Relaxed structures: Cd3Zn5O8

In Cd3Zn5O8, one Zn atom in 15 (site 5 of 5) was replaced by Al or Ni. All runs used one cell of 48 atoms, in which the atoms and the lattice relaxed.

Cd3Zn5O8 (P3m1), relaxed in r2SCAN:
{"group": "P3m1", "cell": {"a": 3.338, "c": 22.135}, "sites": [["Cd", "1a", 0, 0, 0.1189], ["Cd", "1a", 0, 0, 0.8623], ["Cd", "1c", "2/3", "1/3", 0.2605], ["O", "1a", 0, 0, 0.0194], ["O", "1a", 0, 0, 0.3034], ["O", "1a", 0, 0, 0.5326], ["O", "1a", 0, 0, 0.7626], ["O", "1c", "2/3", "1/3", 0.1623], ["O", "1c", "2/3", "1/3", 0.4176], ["O", "1c", "2/3", "1/3", 0.6476], ["O", "1c", "2/3", "1/3", 0.9051], ["Zn", "1a", 0, 0, 0.3911], ["Zn", "1a", 0, 0, 0.6211], ["Zn", "1c", "2/3", "1/3", 0.506], ["Zn", "1c", "2/3", "1/3", 0.7361], ["Zn", "1c", "2/3", "1/3", 0.9928]]}

Cd3Zn5O8 (P3m1), relaxed in PBEsol:
{"group": "P3m1", "cell": {"a": 3.328, "c": 22.109}, "sites": [["Cd", "1a", 0, 0, 0.1186], ["Cd", "1a", 0, 0, 0.8622], ["Cd", "1c", "2/3", "1/3", 0.26], ["O", "1a", 0, 0, 0.0197], ["O", "1a", 0, 0, 0.3032], ["O", "1a", 0, 0, 0.5325], ["O", "1a", 0, 0, 0.7628], ["O", "1c", "2/3", "1/3", 0.1624], ["O", "1c", "2/3", "1/3", 0.4174], ["O", "1c", "2/3", "1/3", 0.6476], ["O", "1c", "2/3", "1/3", 0.9053], ["Zn", "1a", 0, 0, 0.3909], ["Zn", "1a", 0, 0, 0.6213], ["Zn", "1c", "2/3", "1/3", 0.5062], ["Zn", "1c", "2/3", "1/3", 0.7364], ["Zn", "1c", "2/3", "1/3", 0.9929]]}

Cd3Zn5O8 (P3m1), relaxed in r2SCAN+rVV10:
{"group": "P3m1", "cell": {"a": 3.322, "c": 22.1}, "sites": [["Cd", "1a", 0, 0, 0.1186], ["Cd", "1a", 0, 0, 0.8619], ["Cd", "1b", "1/3", "2/3", 0.2603], ["O", "1a", 0, 0, 0.0194], ["O", "1a", 0, 0, 0.3038], ["O", "1a", 0, 0, 0.5326], ["O", "1a", 0, 0, 0.7625], ["O", "1b", "1/3", "2/3", 0.1625], ["O", "1b", "1/3", "2/3", 0.4177], ["O", "1b", "1/3", "2/3", 0.6475], ["O", "1b", "1/3", "2/3", 0.9052], ["Zn", "1a", 0, 0, 0.3912], ["Zn", "1a", 0, 0, 0.6212], ["Zn", "1b", "1/3", "2/3", 0.5062], ["Zn", "1b", "1/3", "2/3", 0.736], ["Zn", "1b", "1/3", "2/3", 0.9927]]}

Cd3Zn5O8 (P3m1), relaxed in HISS:
{"group": "P3m1", "cell": {"a": 3.337, "c": 21.931}, "sites": [["Cd", "1a", 0, 0, 0.1363], ["Cd", "1a", 0, 0, 0.8801], ["Cd", "1c", "2/3", "1/3", 0.7395], ["O", "1a", 0, 0, 0.2361], ["O", "1a", 0, 0, 0.4677], ["O", "1a", 0, 0, 0.6986], ["O", "1a", 0, 0, 0.9799], ["O", "1c", "2/3", "1/3", 0.0953], ["O", "1c", "2/3", "1/3", 0.3521], ["O", "1c", "2/3", "1/3", 0.5834], ["O", "1c", "2/3", "1/3", 0.8385], ["Zn", "1a", 0, 0, 0.3787], ["Zn", "1a", 0, 0, 0.61], ["Zn", "1c", "2/3", "1/3", 0.0068], ["Zn", "1c", "2/3", "1/3", 0.2631], ["Zn", "1c", "2/3", "1/3", 0.4945]]}

Cd3Zn5O8 (P3m1), relaxed in HSE06:
{"group": "P3m1", "cell": {"a": 3.36, "c": 22.068}, "sites": [["Cd", "1a", 0, 0, 0.1199], ["Cd", "1a", 0, 0, 0.8636], ["Cd", "1c", "2/3", "1/3", 0.2606], ["O", "1a", 0, 0, 0.02], ["O", "1a", 0, 0, 0.3016], ["O", "1a", 0, 0, 0.5322], ["O", "1a", 0, 0, 0.7637], ["O", "1c", "2/3", "1/3", 0.1615], ["O", "1c", "2/3", "1/3", 0.4166], ["O", "1c", "2/3", "1/3", 0.6478], ["O", "1c", "2/3", "1/3", 0.9047], ["Zn", "1a", 0, 0, 0.3902], ["Zn", "1a", 0, 0, 0.6213], ["Zn", "1c", "2/3", "1/3", 0.5057], ["Zn", "1c", "2/3", "1/3", 0.7368], ["Zn", "1c", "2/3", "1/3", 0.9933]]}

Al substituting for Zn (site 5 of 5) in Cd3Zn5O8 (P3m1), 1 in 15, relaxed in r2SCAN:
{"group": "P31m", "cell": {"a": 5.776, "c": 22.06}, "sites": [["Al", "1a", 0, 0, 0.4933], ["Cd", "1a", 0, 0, 0.7408], ["Cd", "2b", "1/3", "2/3", 0.7391], ["Cd", "3c", 0, 0.6652, 0.8819], ["Cd", "3c", 0, 0.6662, 0.1395], ["O", "1a", 0, 0, 0.0966], ["O", "1a", 0, 0, 0.3534], ["O", "1a", 0, 0, 0.5735], ["O", "1a", 0, 0, 0.8376], ["O", "2b", "1/3", "2/3", 0.0964], ["O", "2b", "1/3", "2/3", 0.3582], ["O", "2b", "1/3", "2/3", 0.578], ["O", "2b", "1/3", "2/3", 0.8362], ["O", "3c", 0, 0.6646, 0.2424], ["O", "3c", 0, 0.6666, 0.9812], ["O", "3c", 0, 0.6693, 0.6938], ["O", "3c", 0, 0.6991, 0.4686], ["Zn", "1a", 0, 0, 0.0085], ["Zn", "1a", 0, 0, 0.2622], ["Zn", "2b", "1/3", "2/3", 0.0084], ["Zn", "2b", "1/3", "2/3", 0.2648], ["Zn", "2b", "1/3", "2/3", 0.4906], ["Zn", "3c", 0, 0.663, 0.6079], ["Zn", "3c", 0, 0.6707, 0.3756]]}

Al substituting for Zn (site 5 of 5) in Cd3Zn5O8 (P3m1), 1 in 15, relaxed in PBEsol:
{"group": "P31m", "cell": {"a": 5.761, "c": 22.039}, "sites": [["Al", "1a", 0, 0, 0.4934], ["Cd", "1a", 0, 0, 0.7414], ["Cd", "2b", "1/3", "2/3", 0.7396], ["Cd", "3c", 0, 0.3337, 0.1392], ["Cd", "3c", 0, 0.3349, 0.882], ["O", "1a", 0, 0, 0.0963], ["O", "1a", 0, 0, 0.3533], ["O", "1a", 0, 0, 0.5742], ["O", "1a", 0, 0, 0.8378], ["O", "2b", "1/3", "2/3", 0.0961], ["O", "2b", "1/3", "2/3", 0.3574], ["O", "2b", "1/3", "2/3", 0.5787], ["O", "2b", "1/3", "2/3", 0.8364], ["O", "3c", 0, 0.303, 0.4687], ["O", "3c", 0, 0.3306, 0.6945], ["O", "3c", 0, 0.3334, 0.9809], ["O", "3c", 0, 0.3351, 0.2413], ["Zn", "1a", 0, 0, 0.0081], ["Zn", "1a", 0, 0, 0.2619], ["Zn", "2b", "1/3", "2/3", 0.0081], ["Zn", "2b", "1/3", "2/3", 0.2642], ["Zn", "2b", "1/3", "2/3", 0.4912], ["Zn", "3c", 0, 0.3299, 0.3756], ["Zn", "3c", 0, 0.3367, 0.6085]]}

Al substituting for Zn (site 5 of 5) in Cd3Zn5O8 (P3m1), 1 in 15, relaxed in r2SCAN+rVV10:
{"group": "P31m", "cell": {"a": 5.751, "c": 22.013}, "sites": [["Al", "1a", 0, 0, 0.5068], ["Cd", "1a", 0, 0, 0.2589], ["Cd", "2b", "1/3", "2/3", 0.2608], ["Cd", "3c", 0, 0.3338, 0.8601], ["Cd", "3c", 0, 0.3351, 0.1178], ["O", "1a", 0, 0, 0.1624], ["O", "1a", 0, 0, 0.4265], ["O", "1a", 0, 0, 0.6467], ["O", "1a", 0, 0, 0.9034], ["O", "2b", "1/3", "2/3", 0.1639], ["O", "2b", "1/3", "2/3", 0.4222], ["O", "2b", "1/3", "2/3", 0.6418], ["O", "2b", "1/3", "2/3", 0.9036], ["O", "3c", 0, 0.3014, 0.5316], ["O", "3c", 0, 0.3304, 0.3064], ["O", "3c", 0, 0.3334, 0.0188], ["O", "3c", 0, 0.3355, 0.7575], ["Zn", "1a", 0, 0, 0.7379], ["Zn", "1a", 0, 0, 0.9914], ["Zn", "2b", "1/3", "2/3", 0.5097], ["Zn", "2b", "1/3", "2/3", 0.7351], ["Zn", "2b", "1/3", "2/3", 0.9915], ["Zn", "3c", 0, 0.3293, 0.6245], ["Zn", "3c", 0, 0.3369, 0.3923]]}

Al substituting for Zn (site 5 of 5) in Cd3Zn5O8 (P3m1), 1 in 15, relaxed in HSE06:
{"group": "P31m", "cell": {"a": 5.81, "c": 22.005}, "sites": [["Al", "1a", 0, 0, 0.5065], ["Cd", "1a", 0, 0, 0.2593], ["Cd", "2b", "1/3", "2/3", 0.2607], ["Cd", "3c", 0, 0.3338, 0.8618], ["Cd", "3c", 0, 0.3345, 0.1189], ["O", "1a", 0, 0, 0.1621], ["O", "1a", 0, 0, 0.4261], ["O", "1a", 0, 0, 0.6464], ["O", "1a", 0, 0, 0.9028], ["O", "2b", "1/3", "2/3", 0.1633], ["O", "2b", "1/3", "2/3", 0.4213], ["O", "2b", "1/3", "2/3", 0.6416], ["O", "2b", "1/3", "2/3", 0.903], ["O", "3c", 0, 0.3, 0.5308], ["O", "3c", 0, 0.3311, 0.305], ["O", "3c", 0, 0.3333, 0.0193], ["O", "3c", 0, 0.3352, 0.7584], ["Zn", "1a", 0, 0, 0.7383], ["Zn", "1a", 0, 0, 0.992], ["Zn", "2b", "1/3", "2/3", 0.509], ["Zn", "2b", "1/3", "2/3", 0.736], ["Zn", "2b", "1/3", "2/3", 0.992], ["Zn", "3c", 0, 0.3291, 0.6246], ["Zn", "3c", 0, 0.3372, 0.3915]]}

Ni substituting for Zn (site 5 of 5) in Cd3Zn5O8 (P3m1), 1 in 15, spin-polarized, relaxed in r2SCAN:
{"group": "P31m", "cell": {"a": 5.784, "c": 22.083}, "sites": [["Cd", "1a", 0, 0, 0.2589], ["Cd", "2b", "1/3", "2/3", 0.2616], ["Cd", "3c", 0, 0.333, 0.8618], ["Cd", "3c", 0, 0.3357, 0.1188], ["Ni", "1a", 0, 0, 0.5083], ["O", "1a", 0, 0, 0.1612], ["O", "1a", 0, 0, 0.4216], ["O", "1a", 0, 0, 0.6463], ["O", "1a", 0, 0, 0.9048], ["O", "2b", "1/3", "2/3", 0.1634], ["O", "2b", "1/3", "2/3", 0.418], ["O", "2b", "1/3", "2/3", 0.6463], ["O", "2b", "1/3", "2/3", 0.9045], ["O", "3c", 0, 0.3298, 0.5319], ["O", "3c", 0, 0.3299, 0.3044], ["O", "3c", 0, 0.3333, 0.7613], ["O", "3c", 0, 0.3337, 0.0192], ["Zn", "1a", 0, 0, 0.736], ["Zn", "1a", 0, 0, 0.9928], ["Zn", "2b", "1/3", "2/3", 0.506], ["Zn", "2b", "1/3", "2/3", 0.736], ["Zn", "2b", "1/3", "2/3", 0.9925], ["Zn", "3c", 0, 0.3324, 0.3916], ["Zn", "3c", 0, 0.3335, 0.6216]]}

Ni substituting for Zn (site 5 of 5) in Cd3Zn5O8 (P3m1), 1 in 15, spin-polarized, relaxed in PBEsol:
{"group": "P31m", "cell": {"a": 5.766, "c": 22.064}, "sites": [["Cd", "1a", 0, 0, 0.2585], ["Cd", "2b", "1/3", "2/3", 0.2611], ["Cd", "3c", 0, 0.6644, 0.1187], ["Cd", "3c", 0, 0.6669, 0.8618], ["Ni", "1a", 0, 0, 0.5072], ["O", "1a", 0, 0, 0.1613], ["O", "1a", 0, 0, 0.4213], ["O", "1a", 0, 0, 0.647], ["O", "1a", 0, 0, 0.905], ["O", "2b", "1/3", "2/3", 0.1633], ["O", "2b", "1/3", "2/3", 0.418], ["O", "2b", "1/3", "2/3", 0.6463], ["O", "2b", "1/3", "2/3", 0.9048], ["O", "3c", 0, 0.6663, 0.7618], ["O", "3c", 0, 0.6664, 0.0195], ["O", "3c", 0, 0.6699, 0.3041], ["O", "3c", 0, 0.6716, 0.5317], ["Zn", "1a", 0, 0, 0.7366], ["Zn", "1a", 0, 0, 0.9929], ["Zn", "2b", "1/3", "2/3", 0.5062], ["Zn", "2b", "1/3", "2/3", 0.7361], ["Zn", "2b", "1/3", "2/3", 0.9927], ["Zn", "3c", 0, 0.6665, 0.3913], ["Zn", "3c", 0, 0.6675, 0.6215]]}

Ni substituting for Zn (site 5 of 5) in Cd3Zn5O8 (P3m1), 1 in 15, spin-polarized, relaxed in r2SCAN+rVV10:
{"group": "P31m", "cell": {"a": 5.758, "c": 22.045}, "sites": [["Cd", "1a", 0, 0, 0.2584], ["Cd", "2b", "1/3", "2/3", 0.2615], ["Cd", "3c", 0, 0.3329, 0.8615], ["Cd", "3c", 0, 0.3362, 0.1185], ["Ni", "1a", 0, 0, 0.5084], ["O", "1a", 0, 0, 0.1611], ["O", "1a", 0, 0, 0.422], ["O", "1a", 0, 0, 0.6464], ["O", "1a", 0, 0, 0.9049], ["O", "2b", "1/3", "2/3", 0.1636], ["O", "2b", "1/3", "2/3", 0.4182], ["O", "2b", "1/3", "2/3", 0.6463], ["O", "2b", "1/3", "2/3", 0.9046], ["O", "3c", 0, 0.3294, 0.3046], ["O", "3c", 0, 0.3296, 0.532], ["O", "3c", 0, 0.3333, 0.7612], ["O", "3c", 0, 0.3337, 0.0192], ["Zn", "1a", 0, 0, 0.736], ["Zn", "1a", 0, 0, 0.9928], ["Zn", "2b", "1/3", "2/3", 0.5061], ["Zn", "2b", "1/3", "2/3", 0.7359], ["Zn", "2b", "1/3", "2/3", 0.9924], ["Zn", "3c", 0, 0.3322, 0.3917], ["Zn", "3c", 0, 0.3335, 0.6217]]}
